Hf2TiTe6 (P-3m1)

This crystal was modelled from Hf2TiSe6 (P-3m1; itself made from HfSe2 by substitution) by replacing Se by Te.

We optimised the atoms and lattice with plane-wave r2SCAN+D3(BJ) in VASP, keeping the symmetry. We then ran LDA (GPAW) and all-electron AM05 (Elk) on the result. For comparison we relaxed it with rev-vdW-DF2 (VASP).

Computing times, on virtual CPUs of a shared Intel Xeon server
Method | k-points | One run
r2SCAN+D3(BJ) (VASP) | 9×9×2 | not given
r2SCAN+D3(BJ) (GPAW) | 9×9×2 | 2.2 min on 8 CPUs
rev-vdW-DF2 (VASP) | 9×9×2 | not given
LDA (GPAW) | 9×9×2 | 3.1 min on 2 CPUs
AM05 (Elk) | 9×9×2 | not given
r2SCAN (VASP) | 9×9×2 | not given
One run is the wall time to compute the 9-atom cell from scratch, at fixed geometry with those k-points, plus any analysis of its bands, orbitals and charges, which differs between methods.

The density of states is a broadened average over interpolated bands, and can be 20% or more from the value at the Fermi level itself.

The crystal is trigonal (P-3m1). Its primitive cell in fractional coordinates:
a, b, c = 3.906, 3.906, 20.002 Å; α, β, γ = 90°, 90°, 120°
Ti 0 0 0.5
Te 0.3333 0.6667 0.0811
Te 0.6667 0.3333 0.9189
Te 0.3333 0.6667 0.4179
Te 0.6667 0.3333 0.2579
Te 0.3333 0.6667 0.7421
Te 0.6667 0.3333 0.5821
Hf 0 0 0.8304
Hf 0 0 0.1696

Formation energy (eV/atom): r2SCAN+D3(BJ) gives −0.925, rev-vdW-DF2 gives −0.779
Volume per atom (Å³): r2SCAN+D3(BJ) gives 29.36, rev-vdW-DF2 gives 28.61
Density of states at E_F (states/eV per atom): r2SCAN+D3(BJ) gives 0.29, rev-vdW-DF2 gives 0.39, LDA gives 0.40, AM05 gives 0.39

It has no band gap in r2SCAN+D3(BJ), and the states at the Fermi level are mainly Ti d, Hf d and Te p.